Relaxed structures: In2GaAlAs4

In In2GaAlAs4, one Al atom in 4 was replaced by Be, Si or Sn. All runs used one cell of 32 atoms, in which the atoms and the lattice relaxed.

Be substituting for Al in In2GaAlAs4 (I-4), 1 in 4, relaxed in PBEsol (VASP):
{"group": "I-4", "cell": {"a": 8.25, "c": 23.362}, "sites": [["Al", "2a", 0, 0, 0], ["Al", "2c", 0, 0.5, 0.25], ["Al", "2d", 0, 0.5, 0.75], ["As", "8g", 0.0126, 0.7392, 0.3124], ["As", "8g", 0.0128, 0.2396, 0.0624], ["As", "8g", 0.0128, 0.2222, 0.5576], ["As", "8g", 0.013, 0.7355, 0.8143], ["Be", "2b", 0, 0, 0.5], ["Ga", "8g", 0.2436, 0.2475, 0.623], ["In", "4e", 0, 0, 0.2481], ["In", "4f", 0, 0.5, 0.5024], ["In", "8g", 0.2439, 0.7518, 0.6229]]}

Si substituting for Al in In2GaAlAs4 (I-4), 1 in 4, relaxed in PBEsol (VASP):
{"group": "I-4", "cell": {"a": 8.358, "c": 23.292}, "sites": [["Al", "2a", 0, 0, 0], ["Al", "2c", 0, 0.5, 0.25], ["Al", "2d", 0, 0.5, 0.75], ["As", "8g", 0.0115, 0.2327, 0.5607], ["As", "8g", 0.0126, 0.7396, 0.3114], ["As", "8g", 0.013, 0.2373, 0.0625], ["As", "8g", 0.0135, 0.7343, 0.814], ["Ga", "8g", 0.246, 0.7498, 0.3753], ["In", "4e", 0, 0, 0.2474], ["In", "4f", 0, 0.5, 0.0014], ["In", "8g", 0.2475, 0.2511, 0.3749], ["Si", "2b", 0, 0, 0.5]]}

Sn substituting for Al in In2GaAlAs4 (I-4), 1 in 4, relaxed in PBEsol (VASP):
{"group": "I-4", "cell": {"a": 8.4, "c": 23.526}, "sites": [["Al", "2a", 0, 0, 0], ["Al", "2c", 0, 0.5, 0.25], ["Al", "2d", 0, 0.5, 0.75], ["As", "8g", 0.0118, 0.2517, 0.5669], ["As", "8g", 0.0129, 0.7364, 0.3125], ["As", "8g", 0.0129, 0.7396, 0.8109], ["As", "8g", 0.0132, 0.2366, 0.0624], ["Ga", "8g", 0.2452, 0.2484, 0.1267], ["In", "4e", 0, 0, 0.2517], ["In", "4f", 0, 0.5, 0.0017], ["In", "8g", 0.2442, 0.7517, 0.1269], ["Sn", "2b", 0, 0, 0.5]]}
